Crystal record: PdAgAu2 (P-3m1)

PdAgAu2 was built from PdAgIn2 (P-3m1; itself made from Ag by substitution) by replacing In by Au.

Method
The DFT code relaxed the cell in PBEsol, with the DFT code's soft PAW datasets, plane waves to 420 eV, Gaussian smearing of 0.1 eV. A copy was also relaxed with the machine-learned potential PET-MAD-S 1.6.

Computing times, on virtual CPUs of a shared Intel Xeon (Granite Rapids) server
Method | k-points | One run
PBEsol | 14×14×5 | 42 s on 1 CPU
r2SCAN | 14×14×5 | 44 s on 1 CPU
PET-MAD-S 1.6 | n/a | under 1 s on 1 CPU
One run is the wall time to compute the 4-atom cell from scratch, at fixed geometry with those k-points, plus any analysis of its bands, orbitals and charges, which differs between methods.

The plasma energy is the unscreened one, from the bands' slopes on the Fermi surface, which was sampled on a fine grid of its own, and not on the k-mesh. It is not the plasmon's energy, which is shifted by transitions between bands. Among metals that have been measured, Drude fits to optical data mostly come within 10% of such values for simple and noble metals. They are up to about 40% lower for transition metals and their compounds, and lower still for strongly correlated ones. The mean over directions is a root mean square. Spin-orbit coupling can matter with Au: in tests on metals with 5d elements, it lowered the plasma energy by 5% typically and 17% at most. The resistivity is only the part that phonons cause in a perfect, ordered crystal, by the Boltzmann equation with harmonic phonons and no thermal expansion. In tests, half of 39 compounds measured 1.2 to 2 times PBEsol's, in part from their defects. A third measured more, carbides often several times as much, and a few somewhat less. Spin-orbit coupling is left out, and can matter with Au: in tests with Ta, W, Re, Ir and Pt, leaving it out put the resistivity 4 to 36% low. The mean over directions is the inverse of the mean conductivity, and is near a polycrystal's value.

Structure
The crystal is trigonal (P-3m1). Its primitive cell in extended XYZ format, in Å:
4
Lattice="2.833 0 0 -1.4165 2.4534 0 0 0 9.3507" pbc="T T T"
Pd 0 0 4.675
Ag 0 0 0
Au 0 1.636 2.382
Au 1.416 0.818 6.969

Stability
At 0 K, PBEsol finds no imaginary vibration in a supercell of 72 atoms.

Properties
Property | PBEsol | PET-MAD-S 1.6
Formation energy (eV/atom) | −0.053 | −0.038
Volume per atom (Å³) | 16.25 | 16.95
Resistivity from phonons at 300 K (mean over directions), in μΩ cm | 3.47 | n/a
Drude plasma energy (mean over directions), in eV | 6.81 | n/a

It has no band gap in PBEsol.